Relaxed structures: Ta2RuCoSi2

One point defect at a time was put into Ta2RuCoSi2: Si vacancy; Ru interstitial; H interstitial. The perfect cell has 24 atoms. Its lattice was held, and the atoms relaxed.

A neutral Si vacancy in Ta2RuCoSi2 (R-3m), 24-atom cell, relaxed in r2SCAN:
{"group": "R3m", "cell": {"a": 7.863, "c": 21.718}, "sites": [["Co", "3a", 0, 0, 0.4832], ["Co", "9b", 0.168, 0.3359, 0.8381], ["Ru", "3a", 0, 0, 0.004], ["Ru", "9b", 0.175, 0.35, 0.3325], ["Si", "3a", 0, 0, 0.3689], ["Si", "9b", 0.1711, 0.3422, 0.7149], ["Si", "9b", 0.1715, 0.343, 0.9528], ["Ta", "3a", 0, 0, 0.1256], ["Ta", "3a", 0, 0, 0.8847], ["Ta", "9b", 0.1708, 0.3416, 0.452], ["Ta", "9b", 0.1797, 0.3595, 0.2145]]}

A neutral Si vacancy in Ta2RuCoSi2 (R-3m), 24-atom cell, relaxed in PBEsol:
{"group": "R3m", "cell": {"a": 7.83, "c": 21.622}, "sites": [["Co", "3a", 0, 0, 0.9818], ["Co", "9b", 0.1682, 0.3363, 0.3385], ["Ru", "3a", 0, 0, 0.5036], ["Ru", "9b", 0.1762, 0.3525, 0.8322], ["Si", "3a", 0, 0, 0.8689], ["Si", "9b", 0.1715, 0.343, 0.2149], ["Si", "9b", 0.1715, 0.343, 0.4532], ["Ta", "3a", 0, 0, 0.3848], ["Ta", "3a", 0, 0, 0.626], ["Ta", "9b", 0.1715, 0.3431, 0.9519], ["Ta", "9b", 0.1809, 0.3618, 0.7145]]}

A neutral Ru interstitial in Ta2RuCoSi2 (R-3m), 24-atom cell, relaxed in r2SCAN:
{"group": "R3m", "cell": {"a": 7.863, "c": 21.718}, "sites": [["Co", "3a", 0, 0, 0.5113], ["Co", "9b", 0.0005, 0.5003, 0.4971], ["Ru", "3a", 0, 0, 0.7557], ["Ru", "3a", 0, 0, 0.9983], ["Ru", "9b", 0.1709, 0.3418, 0.3339], ["Si", "3a", 0, 0, 0.3629], ["Si", "3a", 0, 0, 0.6152], ["Si", "9b", 0.0027, 0.5014, 0.6217], ["Si", "9b", 0.1711, 0.3423, 0.7156], ["Ta", "3a", 0, 0, 0.1188], ["Ta", "3a", 0, 0, 0.8783], ["Ta", "9b", 0.0118, 0.5059, 0.8809], ["Ta", "9b", 0.0361, 0.5181, 0.1208]]}

A neutral Ru interstitial in Ta2RuCoSi2 (R-3m), 24-atom cell, relaxed in PBEsol:
{"group": "R3m", "cell": {"a": 7.83, "c": 21.622}, "sites": [["Co", "3a", 0, 0, 0.5126], ["Co", "9b", 0.001, 0.5005, 0.4969], ["Ru", "3a", 0, 0, 0.7554], ["Ru", "3a", 0, 0, 0.9983], ["Ru", "9b", 0.1712, 0.3423, 0.3339], ["Si", "3a", 0, 0, 0.3632], ["Si", "3a", 0, 0, 0.6162], ["Si", "9b", 0.0027, 0.5013, 0.6215], ["Si", "9b", 0.1714, 0.3428, 0.7153], ["Ta", "3a", 0, 0, 0.1188], ["Ta", "3a", 0, 0, 0.8781], ["Ta", "9b", 0.0123, 0.5062, 0.8809], ["Ta", "9b", 0.0377, 0.5188, 0.1207]]}

A neutral H interstitial in Ta2RuCoSi2 (R-3m), 24-atom cell, relaxed in r2SCAN:
25
Lattice="7.863 0 0 -3.9315 -6.8096 0 -3.9315 2.2699 -7.2393" pbc="T T T"
Ru -4.002 -4.499 -7.201
Ru -0.027 -4.522 -7.209
Ru -2.043 -1.09 -7.202
Ru 1.937 -1.12 -7.209
Si -0.058 -2.236 -6.327
Si 1.899 1.173 -6.277
Si -3.983 -2.238 -6.122
Si -2.019 1.163 -6.122
Ta -3.97 -4.517 -4.614
Ta -0.042 -4.419 -4.61
Ta 1.84 -1.159 -4.61
Ta -1.977 -1.128 -4.603
H 3.174 0.438 -4.282
Co -2.009 -5.65 -3.623
Co 1.918 -5.644 -3.605
Co 3.881 -2.244 -3.605
Co -0.053 -2.24 -3.532
Ta -2.055 -3.364 -2.569
Ta 1.949 -3.395 -2.56
Ta -0.08 0.057 -2.569
Ta 3.949 -0.01 -2.547
Si -2.002 -5.654 -1.072
Si -0.062 -2.234 -1.064
Si 1.917 -5.648 -0.919
Si 3.884 -2.241 -0.919

A neutral H interstitial in Ta2RuCoSi2 (R-3m), 24-atom cell, relaxed in PBEsol:
25
Lattice="7.8301 0 0 -3.915 -6.781 0 -3.915 2.2603 -7.2073" pbc="T T T"
Ru -3.976 -4.485 -7.164
Ru -0.035 -4.498 -7.177
Ru -2.031 -1.088 -7.168
Ru 1.92 -1.111 -7.177
Si -0.063 -2.224 -6.267
Si 1.896 1.165 -6.216
Si -3.969 -2.229 -6.119
Si -2.012 1.161 -6.119
Ta -3.963 -4.493 -4.592
Ta -0.032 -4.403 -4.593
Ta 1.839 -1.162 -4.593
Ta -1.985 -1.115 -4.582
H 3.194 0.416 -4.307
Co -1.991 -5.631 -3.624
Co 1.909 -5.619 -3.58
Co 3.863 -2.235 -3.58
Co -0.06 -2.226 -3.519
Ta -2.039 -3.361 -2.556
Ta -0.066 0.056 -2.556
Ta 1.928 -3.374 -2.539
Ta 3.916 -0.001 -2.528
Si -1.996 -5.629 -1.031
Si -0.068 -2.221 -1.035
Si 1.908 -5.624 -0.941
Si 3.867 -2.231 -0.941
